Crystal record: CoNi7Al8 (Pmmm)

The starting structure is that of NiAl (Pm-3m), with 1/8 of the Ni replaced by Co in one ordered arrangement.

VASP relaxed the cell in PBE, with PBE PAW potentials (Al, Co, Ni), a 450 eV cutoff, Gaussian smearing of 0.1 eV. That geometry also served for LAK (VASP). A copy was also relaxed with the machine-learned potential MACE-MPA-0.

Computing times, on virtual CPUs of a shared server
Method | k-points | One run
PBE (VASP) | 11×6×3 | 3 min on 8 CPUs
LAK (VASP) | 11×6×3 | 11 min on 16 CPUs
MACE-MPA-0 | n/a | under 1 s on 1 CPU
One run is the wall time to compute the 16-atom cell from scratch, at fixed geometry with those k-points, plus any analysis of its bands, orbitals and charges, which differs between methods.

The spins were started parallel, and another order may lie lower. The k-mesh alone can make changes of about 3% in the density of states, so its trend here is hardly resolved.

Method | Formation energy (eV/atom) | Spin moment per atom (μB) | Volume per atom (Å³) | Bulk modulus (GPa)
PBE | −0.653 | 0.04 | 12.05 | n/a
MACE-MPA-0 | −0.650 | n/a | 11.96 | 173
LAK | n/a | 0.08 | n/a | n/a

It has no band gap in PBE, and the states at the Fermi level are mainly Ni d.

At 0 K, MACE-MPA-0 finds no imaginary vibration in a supercell of 32 atoms.

The crystal is orthorhombic (Pmmm). Its primitive cell in extended XYZ format, in Å:
16
Lattice="-2.9125 0 0 0 -5.7311 0 0 0 11.5495" pbc="T T T"
Al -1.456 -4.298 10.103
Al -1.456 -1.434 10.103
Al -1.456 -4.312 7.205
Al -1.456 -1.419 7.205
Al -1.456 -4.312 4.345
Al -1.456 -1.419 4.345
Al -1.456 -4.298 1.447
Al -1.456 -1.434 1.447
Co 0 0 5.775
Ni 0 0 0
Ni 0 -2.866 0
Ni 0 0 8.653
Ni 0 -2.866 8.647
Ni 0 -2.866 5.775
Ni 0 0 2.897
Ni 0 -2.866 2.902